SrMnSn3 (Pm-3m)

This crystal was derived from SrMnGa3 (Pm-3m) by replacing Ga by Sn.

Method
We optimised the atoms and lattice with plane-wave r2SCAN, keeping the symmetry. For comparison we relaxed it with the hybrid HSE06 and PBEsol.

Computing times, on virtual CPUs of a shared AMD EPYC server
Method | k-points | One run
r2SCAN | 7×7×7 | 87 s on 1 CPU
PBEsol | 7×7×7 | 48 s on 1 CPU
r2SCAN (second run) | 7×7×7 | 50 s on 1 CPU
HSE06 | 7×7×7 | 2.5 min on 16 CPUs
PBEsol+DMFT (w2dynamics) | 10×10×10 | not given
One run is the wall time to compute the 10-atom cell from scratch, at fixed geometry with those k-points, plus any analysis of its bands, orbitals and charges, which differs between methods. DMFT's k-points and times are for primitive cells, which can have fewer atoms, and one run covers its bands and all the iterations of its loop.

A machine-learned potential finds that this structure, once disturbed, distorts and gains at least 40 meV per atom. r2SCAN: This metal's shear constants change too much with the k-mesh or smearing to give. r2SCAN tends to overstate a metal's moments. The formation energy's elemental references include antiferromagnetic fcc Mn. HSE06 tends to make a metal's bands too wide and its moments too large, so a GGA is often nearer to measurement. The density of states is a broadened average over interpolated bands, and can be 20% or more from the value at the Fermi level itself. Bulk SrMnSn3 was computed with one antiparallel order, which can lower its symmetry. At its relaxed geometry under PBEsol, the parallel order ends about 130 meV per magnetic atom lower, so the moment, gap and stability given are not the ground state's. That test may not hold for r2SCAN, which finds much larger moments.

Properties
Property | r2SCAN | HSE06 | PBEsol
Formation energy (eV/atom) | −0.117 | −0.020 | −0.140
Volume per atom (Å³) | 27.81 | 29.04 | 26.00
Bulk modulus (GPa) | 42 | n/a | 51
Density of states within 0.4 eV of E_F (states/eV per atom) | 0.74 | 0.62 | 0.85

It has no band gap in r2SCAN, and the states at the Fermi level are mainly Sn p and Mn d. It has none in HSE06 either. Dynamical mean-field theory (PBEsol+DMFT in w2dynamics; U = 6 eV and J = 0.76 eV on Mn d) describes the paramagnet at 600 K. Such results depend on U and J. The paramagnet is a bad metal, in which d electrons of Mn scatter too strongly to form quasiparticles, so it has no mass enhancement. It has unscreened d moments of up to 3.3 μB.

Stability
At 0 K, PBEsol finds it unstable in this magnetic order.

Structure
{"space_group": "Pm-3m (No. 221)", "abc_angstrom": [5.18, 5.18, 5.18], "angles": [90, 90, 90], "sites": [["Mn", "1b", 0.5, 0.5, 0.5], ["Sn", "3c", 0, 0.5, 0.5], ["Sr", "1a", 0, 0, 0]]}